Relaxed structures: HfZrTa2V4Ge4

In HfZrTa2V4Ge4, every Ta atom was replaced by Nb or W. Each began in the structure of HfZrTa2V4Ge4, and the atoms and the lattice relaxed within its symmetry.

HfZrTa2V4Ge4 (I4mm), relaxed in vdW-DF3-opt2 (Quantum ESPRESSO):
{"group": "I4mm", "cell": {"a": 5.124, "c": 14.331}, "sites": [["Ge", "2a", 0, 0, 0.1898], ["Ge", "2a", 0, 0, 0.6894], ["Ge", "4b", 0, 0.5, 0.4434], ["Hf", "2a", 0, 0, 0.4996], ["Ta", "4b", 0, 0.5, 0.1366], ["V", "8c", 0.2499, 0.2499, 0.316], ["Zr", "2a", 0, 0, 0.9999]]}

HfZrTa2V4Ge4 (I4mm), relaxed in LDA (GPAW):
{"group": "I4mm", "cell": {"a": 5.067, "c": 14.188}, "sites": [["Ge", "2a", 0, 0, 0.1898], ["Ge", "2a", 0, 0, 0.6896], ["Ge", "4b", 0, 0.5, 0.4432], ["Hf", "2a", 0, 0, 0.4996], ["Ta", "4b", 0, 0.5, 0.1367], ["V", "8c", 0.2498, 0.2498, 0.316], ["Zr", "2a", 0, 0, 0.9997]]}

HfZrTa2V4Ge4 (I4mm), relaxed in SCAN (VASP):
{"group": "I4mm", "cell": {"a": 5.118, "c": 14.337}, "sites": [["Ge", "2a", 0, 0, 0.1896], ["Ge", "2a", 0, 0, 0.6891], ["Ge", "4b", 0, 0.5, 0.4433], ["Hf", "2a", 0, 0, 0.5002], ["Ta", "4b", 0, 0.5, 0.1365], ["V", "8c", 0.2496, 0.2496, 0.3159], ["Zr", "2a", 0, 0, 0.0005]]}

HfZrTa2V4Ge4 (I4mm), relaxed in HISS (our DFT code):
{"group": "I4mm", "cell": {"a": 5.105, "c": 14.361}, "sites": [["Ge", "2a", 0, 0, 0.1912], ["Ge", "2a", 0, 0, 0.6911], ["Ge", "4b", 0, 0.5, 0.4414], ["Hf", "2a", 0, 0, 0.5014], ["Ta", "4b", 0, 0.5, 0.1353], ["V", "8c", 0.2496, 0.2496, 0.316], ["Zr", "2a", 0, 0, 0.0015]]}

HfZrNb2V4Ge4 (I4mm), relaxed in PBEsol (our DFT code):
{"group": "I4mm", "cell": {"a": 5.111, "c": 14.325}, "sites": [["Ge", "2a", 0, 0, 0.1897], ["Ge", "2a", 0, 0, 0.6893], ["Ge", "4b", 0, 0.5, 0.4432], ["Hf", "2a", 0, 0, 0.4992], ["Nb", "4b", 0, 0.5, 0.1368], ["V", "8c", 0.2499, 0.2499, 0.3162], ["Zr", "2a", 0, 0, 0.9995]]}

HfZrNb2V4Ge4 (I4mm), relaxed in HSE06 (our DFT code):
{"group": "I4mm", "cell": {"a": 5.127, "c": 14.401}, "sites": [["Ge", "2a", 0, 0, 0.1902], ["Ge", "2a", 0, 0, 0.69], ["Ge", "4b", 0, 0.5, 0.4421], ["Hf", "2a", 0, 0, 0.5005], ["Nb", "4b", 0, 0.5, 0.1362], ["V", "8c", 0.2498, 0.2498, 0.3161], ["Zr", "2a", 0, 0, 0.0008]]}

HfZrNb2V4Ge4 (I4mm), relaxed in HISS (our DFT code):
{"group": "I4mm", "cell": {"a": 5.109, "c": 14.389}, "sites": [["Ge", "2a", 0, 0, 0.1906], ["Ge", "2a", 0, 0, 0.6908], ["Ge", "4b", 0, 0.5, 0.4414], ["Hf", "2a", 0, 0, 0.5013], ["Nb", "4b", 0, 0.5, 0.1356], ["V", "8c", 0.2489, 0.2489, 0.3161], ["Zr", "2a", 0, 0, 0.0013]]}

HfZrW2V4Ge4 (I4mm), relaxed in PBEsol (our DFT code):
{"group": "I4mm", "cell": {"a": 5.061, "c": 14.172}, "sites": [["Ge", "2a", 0, 0, 0.1889], ["Ge", "2a", 0, 0, 0.6887], ["Ge", "4b", 0, 0.5, 0.4446], ["Hf", "2a", 0, 0, 0.4989], ["V", "8c", 0.2498, 0.2498, 0.3161], ["W", "4b", 0, 0.5, 0.1367], ["Zr", "2a", 0, 0, 0.9989]]}

HfZrW2V4Ge4 (I4mm), relaxed in vdW-DF3-opt2 (Quantum ESPRESSO):
{"group": "I4mm", "cell": {"a": 5.077, "c": 14.227}, "sites": [["Ge", "2a", 0, 0, 0.1889], ["Ge", "2a", 0, 0, 0.6887], ["Ge", "4b", 0, 0.5, 0.4447], ["Hf", "2a", 0, 0, 0.4989], ["V", "8c", 0.2498, 0.2498, 0.3161], ["W", "4b", 0, 0.5, 0.1364], ["Zr", "2a", 0, 0, 0.9991]]}

HfZrW2V4Ge4 (I4mm), relaxed in LDA (GPAW):
{"group": "I4mm", "cell": {"a": 5.024, "c": 14.069}, "sites": [["Ge", "2a", 0, 0, 0.1889], ["Ge", "2a", 0, 0, 0.6888], ["Ge", "4b", 0, 0.5, 0.4445], ["Hf", "2a", 0, 0, 0.499], ["V", "8c", 0.2497, 0.2497, 0.3161], ["W", "4b", 0, 0.5, 0.1367], ["Zr", "2a", 0, 0, 0.999]]}

HfZrW2V4Ge4 (I4mm), relaxed in SCAN (VASP):
{"group": "I4mm", "cell": {"a": 5.062, "c": 14.233}, "sites": [["Ge", "2a", 0, 0, 0.189], ["Ge", "2a", 0, 0, 0.6884], ["Ge", "4b", 0, 0.5, 0.4444], ["Hf", "2a", 0, 0, 0.4998], ["V", "8c", 0.2498, 0.2498, 0.3162], ["W", "4b", 0, 0.5, 0.1357], ["Zr", "2a", 0, 0, 0.0002]]}

HfZrW2V4Ge4 (I4mm), relaxed in HSE06 (our DFT code):
{"group": "I4mm", "cell": {"a": 5.078, "c": 14.249}, "sites": [["Ge", "2a", 0, 0, 0.1897], ["Ge", "2a", 0, 0, 0.6896], ["Ge", "4b", 0, 0.5, 0.443], ["Hf", "2a", 0, 0, 0.5002], ["V", "8c", 0.2499, 0.2499, 0.3162], ["W", "4b", 0, 0.5, 0.1359], ["Zr", "2a", 0, 0, 0.0002]]}

HfZrW2V4Ge4 (I4mm), relaxed in HISS (our DFT code):
{"group": "I4mm", "cell": {"a": 5.055, "c": 14.221}, "sites": [["Ge", "2a", 0, 0, 0.1898], ["Ge", "2a", 0, 0, 0.6895], ["Ge", "4b", 0, 0.5, 0.4427], ["Hf", "2a", 0, 0, 0.501], ["V", "8c", 0.2499, 0.2499, 0.3162], ["W", "4b", 0, 0.5, 0.1354], ["Zr", "2a", 0, 0, 0.0011]]}
